Relaxed structures: SrFeCoSi2

The outermost plane of Sr on both faces of a (100) film of SrFeCoSi2 was replaced by Ca, Ba or Eu. The film has 30 atoms in its cell. They relaxed, at the in-plane lattice that an earlier step gave it.

A (100) film of SrFeCoSi2, about 12 Å thick, spin-polarized, relaxed in PBEsol:
30
Lattice="10.2724 0 0 0 3.9543 0 0 0 22.8859" pbc="T T F"
Sr 5.151 1.977 6.3
Si 1.566 1.977 6.448
Si 8.615 1.977 6.479
Co 7.677 0 6.743
Fe 2.542 0 6.839
Sr 10.239 0 8.376
Co 2.711 1.977 8.451
Fe 7.59 1.977 8.499
Si 3.912 0 8.592
Si 6.456 0 8.556
Fe 2.617 0 10.422
Si 1.571 1.977 10.38
Si 8.715 1.977 10.43
Co 7.663 0 10.462
Sr 5.154 1.977 10.603
Sr 0.018 0 12.282
Co 2.527 1.977 12.423
Si 3.578 0 12.456
Si 6.707 0 12.506
Fe 7.753 1.977 12.464
Si 1.32 1.977 14.33
Si 9.048 1.977 14.294
Fe 2.454 0 14.387
Co 7.847 0 14.435
Sr 5.103 1.977 14.51
Fe 7.678 1.977 16.047
Co 2.541 1.977 16.143
Si 3.479 0 16.406
Si 6.703 0 16.438
Sr 0.015 0 16.586

A (100) film of SrFeCoSi2, about 12 Å thick, spin-polarized, relaxed in r2SCAN (doubtful):
30
Lattice="10.2724 0 0 0 3.9543 0 0 0 22.8859" pbc="T T F"
Sr 5.115 1.977 6.149
Si 8.604 1.977 6.217
Si 1.624 1.977 6.295
Fe 2.586 0 6.656
Co 7.738 0 6.782
Sr 0.022 0 8.285
Co 2.697 1.977 8.381
Fe 7.611 1.977 8.372
Si 3.862 0 8.52
Si 6.346 0 8.525
Fe 2.631 0 10.432
Co 7.635 0 10.405
Si 1.601 1.977 10.372
Si 8.706 1.977 10.391
Sr 5.13 1.977 10.608
Sr 10.266 0 12.278
Si 3.57 0 12.495
Si 6.737 0 12.514
Co 2.499 1.977 12.481
Fe 7.767 1.977 12.454
Si 1.21 1.977 14.36
Si 8.998 1.977 14.366
Fe 2.475 0 14.513
Co 7.833 0 14.505
Sr 5.158 1.977 14.601
Co 2.602 1.977 16.104
Fe 7.722 1.977 16.23
Si 6.76 0 16.591
Si 3.468 0 16.669
Sr 10.251 0 16.737

A (100) film of SrFeCoSi2, about 12 Å thick, with Ca for the outermost Sr, spin-polarized, relaxed in PBEsol:
30
Lattice="10.2724 0 0 0 3.9543 0 0 0 23.2884" pbc="T T F"
Si 1.726 1.977 6.611
Si 8.466 1.977 6.649
Ca 5.142 1.977 6.721
Co 7.575 0 6.932
Fe 2.636 0 7.034
Sr 10.244 0 8.491
Co 2.747 1.977 8.666
Fe 7.556 1.977 8.702
Si 3.925 0 8.836
Si 6.433 0 8.79
Fe 2.615 0 10.643
Si 1.569 1.977 10.572
Si 8.723 1.977 10.61
Co 7.667 0 10.667
Sr 5.155 1.977 10.838
Sr 0.019 0 12.451
Co 2.531 1.977 12.621
Fe 7.752 1.977 12.645
Si 3.586 0 12.679
Si 6.705 0 12.716
Si 1.297 1.977 14.499
Si 9.061 1.977 14.452
Fe 2.42 0 14.586
Co 7.883 0 14.623
Sr 5.107 1.977 14.798
Fe 7.773 1.977 16.254
Co 2.439 1.977 16.356
Ca 0.006 0 16.567
Si 3.33 0 16.639
Si 6.862 0 16.677

A (100) film of SrFeCoSi2, about 12 Å thick, with Ca for the outermost Sr, spin-polarized, relaxed in r2SCAN (doubtful):
30
Lattice="10.2724 0 0 0 3.9543 0 0 0 23.2884" pbc="T T F"
Si 8.347 1.977 6.335
Si 1.83 1.977 6.451
Ca 5.108 1.977 6.566
Fe 2.707 0 6.856
Co 7.63 0 6.97
Sr 0.022 0 8.357
Co 2.739 1.977 8.597
Fe 7.588 1.977 8.57
Si 3.882 0 8.766
Si 6.335 0 8.764
Co 7.644 0 10.613
Si 1.597 1.977 10.558
Si 8.717 1.977 10.567
Fe 2.63 0 10.653
Sr 5.131 1.977 10.843
Sr 10.268 0 12.446
Fe 7.766 1.977 12.635
Si 3.581 0 12.721
Si 6.733 0 12.73
Co 2.508 1.977 12.675
Si 1.199 1.977 14.524
Si 9.018 1.977 14.522
Fe 2.452 0 14.719
Co 7.875 0 14.691
Sr 5.158 1.977 14.931
Co 2.494 1.977 16.318
Fe 7.843 1.977 16.433
Ca 10.244 0 16.722
Si 6.966 0 16.838
Si 3.211 0 16.954

A (100) film of SrFeCoSi2, about 12 Å thick, with Ba for the outermost Sr, spin-polarized, relaxed in PBEsol:
30
Lattice="10.2724 0 0 0 3.9543 0 0 0 23.2884" pbc="T T F"
Ba 5.188 1.977 6.306
Si 1.419 1.977 6.683
Si 8.744 1.977 6.71
Fe 2.467 0 7.037
Co 7.755 0 6.957
Co 2.678 1.977 8.631
Si 3.901 0 8.748
Si 6.473 0 8.731
Sr 10.232 0 8.651
Fe 7.615 1.977 8.699
Fe 2.62 0 10.602
Si 1.577 1.977 10.584
Co 7.656 0 10.663
Si 8.703 1.977 10.651
Sr 5.152 1.977 10.779
Sr 0.016 0 12.51
Si 3.567 0 12.637
Co 2.52 1.977 12.625
Si 6.713 0 12.704
Fe 7.756 1.977 12.686
Si 9.037 1.977 14.54
Fe 2.479 0 14.589
Si 1.337 1.977 14.557
Sr 5.095 1.977 14.637
Co 7.814 0 14.657
Co 2.619 1.977 16.331
Fe 7.603 1.977 16.251
Si 3.607 0 16.578
Si 6.555 0 16.605
Ba 0.052 0 16.982

A (100) film of SrFeCoSi2, about 12 Å thick, with Eu for the outermost Sr, spin-polarized, relaxed in PBEsol:
30
Lattice="10.2724 0 0 0 3.9543 0 0 0 23.2884" pbc="T T F"
Si 1.774 1.977 6.591
Si 8.41 1.977 6.625
Eu 5.182 1.977 6.655
Co 7.534 0 6.932
Fe 2.675 0 6.999
Sr 10.246 0 8.456
Co 2.747 1.977 8.663
Fe 7.546 1.977 8.707
Si 3.917 0 8.831
Si 6.429 0 8.805
Fe 2.615 0 10.642
Si 1.566 1.977 10.569
Si 8.721 1.977 10.609
Co 7.668 0 10.672
Sr 5.151 1.977 10.843
Sr 0.014 0 12.446
Co 2.532 1.977 12.617
Fe 7.751 1.977 12.646
Si 3.585 0 12.68
Si 6.703 0 12.72
Si 1.292 1.977 14.484
Si 9.053 1.977 14.458
Fe 2.41 0 14.582
Co 7.884 0 14.626
Sr 5.109 1.977 14.833
Fe 7.811 1.977 16.29
Co 2.398 1.977 16.357
Eu 0.045 0 16.634
Si 3.273 0 16.664
Si 6.91 0 16.698

A (100) film of SrFeCoSi2, about 12 Å thick, with Eu for the outermost Sr, spin-polarized, relaxed in r2SCAN (doubtful):
30
Lattice="10.2724 0 0 0 3.9543 0 0 0 23.2884" pbc="T T F"
Si 8.4 1.977 6.442
Si 1.726 1.977 6.489
Eu 5.138 1.977 6.463
Fe 2.647 0 6.876
Co 7.58 0 6.857
Sr 10.232 0 8.397
Co 2.744 1.977 8.578
Fe 7.591 1.977 8.622
Si 3.924 0 8.733
Si 6.437 0 8.72
Si 1.604 1.977 10.543
Fe 2.644 0 10.602
Si 8.697 1.977 10.604
Co 7.651 0 10.652
Sr 5.163 1.977 10.822
Sr 0.027 0 12.467
Co 2.515 1.977 12.636
Si 3.561 0 12.685
Si 6.74 0 12.745
Fe 7.78 1.977 12.686
Si 1.3 1.977 14.568
Si 9.06 1.977 14.555
Fe 2.455 0 14.666
Co 7.88 0 14.711
Sr 5.095 1.977 14.891
Co 2.444 1.977 16.431
Fe 7.783 1.977 16.413
Eu 0.002 0 16.825
Si 3.264 0 16.846
Si 6.862 0 16.799
